Cubic Zn2AuGe from first principles

Zn2AuGe was modelled from Li2AuGe (F-43m) by replacing Li by Zn.

How was it computed?
VASP relaxed the cell in r2SCAN, with PBE PAW potentials (Zn, Ge_d, Au), a 520 eV cutoff, Gaussian smearing of 0.1 eV. A copy was also relaxed with PBEsol (VASP) and the machine-learned potential PET-OMat-S.

Computing times, on virtual CPUs of a shared Intel Xeon server
Method | k-points | One run
r2SCAN (VASP) | 11×11×11 | not given
r2SCAN (GPAW) | 11×11×11 | 2 min on 2 CPUs
PBEsol (VASP) | 11×11×11 | not given
rSCAN (GPAW) | 11×11×11 | 4 min on 2 CPUs
PET-OMat-S | n/a | under 1 s on 1 CPU
One run is the wall time to compute the 4-atom cell from scratch, at fixed geometry with those k-points, plus any analysis of its bands, orbitals and charges, which differs between methods.

A machine-learned potential finds that this structure, once disturbed, distorts and gains at least 94 meV per atom. The Fermi velocity is from interpolated bands, which at times puts it 10 to 20% too low. The density of states is a broadened average over interpolated bands, and can be 20% or more from the value at the Fermi level itself.

Where are the atoms?
The crystal is cubic (F-43m). Its primitive cell in POSCAR format:
Zn2AuGe
1.0
0 3.2232 3.2232
3.2232 0 3.2232
3.2232 3.2232 0
Zn Ge Au
2 1 1
Direct
0.25 0.25 0.25
0.5 0.5 0.5
0 0 0
0.75 0.75 0.75

What is known of its stability?
At 0 K, PBEsol finds it unstable against strain. In r2SCAN it is unstable against its elements.

What does the calculation predict?
Property | r2SCAN | PBEsol | PET-OMat-S
Formation energy (eV/atom) | 0.221 | 0.125 | 0.080
Volume per atom (Å³) | 16.74 | 16.43 | 17.27
Density of states at E_F (states/eV per atom) | 0.45 | 0.46 | n/a
Highest phonon at Γ (cm⁻¹) | n/a | 115 | 108
Mean Fermi velocity (10⁵ m/s) | 10.0 | 9.7 | n/a

It has no band gap in r2SCAN.